Relaxed structures: MgAl10O16

In MgAl10O16, one O atom in 16 (site 1 of 8) was replaced by H, N or F. All runs used one cell of 27 atoms, in which the atoms and the lattice relaxed.

H substituting for O (site 1 of 8) in MgAl10O16 (R3m), 1 in 16, spin-polarized, relaxed in r2SCAN (VASP):
27
Lattice="-4.9015 -2.8299 0 4.9408 -2.898 -0.0801 1.5468 2.9807 9.0698" pbc="T T T"
Al 1.649 -2.857 0.634
O -1.627 -2.841 1.109
O 0.83 -4.295 1.22
O 3.304 -2.866 1.22
O 0.825 -1.429 1.237
Al -3.277 -2.842 2.131
Al 4.12 -1.476 2.145
Al -0.802 -1.412 2.131
O 0.04 -0.069 3.223
O -0.19 -2.873 3.295
O -2.351 -1.588 3.274
O 2.583 -1.272 3.295
Mg 1.669 -2.892 3.846
Al -1.649 -2.803 4.444
Al 0.025 -0.044 5.031
O -0.918 -1.509 5.652
O 1.766 0.041 5.652
O 1.577 -2.731 5.814
H 3.851 -1.011 5.861
Al -0.018 -2.696 6.9
Al 2.344 -1.333 6.9
Al -2.554 -1.236 6.853
O -1.7 0.156 7.732
O 0.715 1.551 7.732
O 0.743 -1.287 7.766
O 3.185 0.144 7.867
Al -0.079 0.136 8.387

H substituting for O (site 1 of 8) in MgAl10O16 (R3m), 1 in 16, spin-polarized, relaxed in PBEsol (VASP):
27
Lattice="-4.9217 -2.8415 0 4.9585 -2.9053 -0.0774 1.5567 2.9867 9.0903" pbc="T T T"
Al 1.654 -2.864 0.642
O -1.635 -2.85 1.112
O 0.829 -4.31 1.224
O 3.318 -2.873 1.224
O 0.825 -1.429 1.242
Al -3.292 -2.85 2.139
Al -0.808 -1.416 2.139
Al 4.134 -1.477 2.152
O 0.037 -0.063 3.237
O -0.193 -2.88 3.303
O -2.362 -1.592 3.281
O 2.591 -1.273 3.303
Mg 1.673 -2.898 3.853
Al -1.657 -2.813 4.453
Al 0.019 -0.033 5.058
O -0.925 -1.519 5.67
O 1.778 0.041 5.67
O 1.583 -2.741 5.829
H 3.89 -1.055 5.853
Al -0.015 -2.709 6.919
Al 2.354 -1.342 6.919
Al -2.56 -1.249 6.864
O -1.705 0.149 7.749
O 0.723 1.552 7.749
O 0.75 -1.299 7.791
O 3.201 0.138 7.886
Al -0.076 0.132 8.404

N substituting for O (site 1 of 8) in MgAl10O16 (R3m), 1 in 16, spin-polarized, relaxed in r2SCAN (VASP):
27
Lattice="-4.9183 -2.8396 0 4.9288 -2.8578 -0.0111 1.6255 2.8637 9.0055" pbc="T T T"
Al 1.644 -2.848 0.655
O -1.638 -2.842 1.142
O 0.816 -4.275 1.277
O 3.294 -2.844 1.277
O 0.82 -1.42 1.284
Al -0.808 -4.28 2.171
Al -3.296 -2.835 2.154
Al -0.815 -1.403 2.154
O -0.206 -2.848 3.307
O -2.366 -1.582 3.276
O 2.569 -1.246 3.307
O 0.008 -0.015 3.286
Mg 1.646 -2.85 3.868
Al -1.666 -2.793 4.446
Al 0.022 -0.038 5.091
O -0.895 -1.526 5.64
O 1.769 0.013 5.64
N 4.08 -1.387 5.715
O 1.638 -2.837 5.827
Al 0.046 -2.825 6.827
Al 2.424 -1.452 6.827
Al 2.42 1.488 6.853
O 0.802 -1.39 7.709
O -1.651 0.028 7.749
O 0.802 1.444 7.749
O 3.259 0.034 7.821
Al -0.008 0.015 8.362

N substituting for O (site 1 of 8) in MgAl10O16 (R3m), 1 in 16, spin-polarized, relaxed in PBEsol (VASP):
27
Lattice="-4.9327 -2.8479 0 4.9432 -2.866 -0.0184 1.6237 2.8834 9.0304" pbc="T T T"
Al 1.648 -2.854 0.654
O -1.643 -2.85 1.141
O 0.817 -4.289 1.27
O 3.306 -2.852 1.27
O 0.819 -1.418 1.282
Al -0.81 -4.293 2.171
Al -3.305 -2.841 2.165
Al -0.82 -1.406 2.165
O -0.201 -2.857 3.305
O -2.369 -1.593 3.287
O 2.575 -1.255 3.305
O 0.007 -0.012 3.295
Mg 1.653 -2.863 3.872
Al -1.661 -2.819 4.465
Al 0.007 -0.012 5.114
O -0.908 -1.515 5.655
N 4.077 -1.366 5.724
O 1.766 0.029 5.655
O 1.636 -2.833 5.834
Al 0.034 -2.824 6.837
Al 2.428 -1.441 6.837
Al 2.423 1.499 6.857
O 0.801 -1.387 7.725
O -1.67 0.036 7.776
O 3.26 0.049 7.841
O 0.804 1.464 7.776
Al -0.013 0.022 8.379

F substituting for O (site 1 of 8) in MgAl10O16 (R3m), 1 in 16, relaxed in r2SCAN (VASP):
27
Lattice="-4.9279 -2.8451 0 4.966 -2.9111 -0.0588 1.5754 2.9616 9.1034" pbc="T T T"
Al 1.659 -2.873 0.655
O -1.641 -2.849 1.12
O 0.831 -4.311 1.243
O 3.318 -2.875 1.243
O 0.83 -1.437 1.239
Al -3.3 -2.854 2.126
Al -0.806 -1.414 2.126
Al -0.79 -4.321 2.164
O 0.039 -0.067 3.222
O -0.198 -2.869 3.306
O -2.371 -1.583 3.275
O 2.584 -1.263 3.306
Mg 1.675 -2.901 3.886
Al -1.675 -2.789 4.428
Al 0.078 -0.134 5.034
O -0.907 -1.555 5.698
O 1.801 0.008 5.698
F 3.924 -1.106 5.82
O 1.598 -2.768 5.884
Al -2.546 -1.28 6.897
Al 0.027 -2.735 6.98
Al 2.355 -1.391 6.98
O 0.76 -1.316 7.836
O -1.702 0.114 7.795
O 0.752 1.531 7.795
O 3.238 0.082 7.906
Al -0.068 0.118 8.432

F substituting for O (site 1 of 8) in MgAl10O16 (R3m), 1 in 16, relaxed in PBEsol (VASP):
27
Lattice="-4.9576 -2.8622 0 4.9835 -2.9071 -0.0443 1.6025 2.9488 9.1195" pbc="T T T"
Al 1.662 -2.879 0.671
O -1.655 -2.858 1.129
O 0.825 -4.323 1.257
O 3.331 -2.876 1.257
O 0.828 -1.435 1.254
Al -3.323 -2.865 2.14
Al -0.815 -1.417 2.14
Al -0.805 -4.329 2.172
O 0.028 -0.048 3.249
O -0.206 -2.874 3.315
O -2.388 -1.588 3.286
O 2.592 -1.259 3.315
Mg 1.672 -2.896 3.897
Al -1.686 -2.804 4.439
Al 0.083 -0.144 5.074
O -0.91 -1.588 5.722
O 1.83 -0.006 5.722
F 3.985 -1.178 5.782
O 1.613 -2.793 5.905
Al -2.547 -1.313 6.914
Al 0.037 -2.762 7.003
Al 2.374 -1.413 7.003
O -1.699 0.088 7.811
O 0.773 1.515 7.811
O 0.775 -1.342 7.864
O 3.273 0.056 7.923
Al -0.058 0.1 8.45
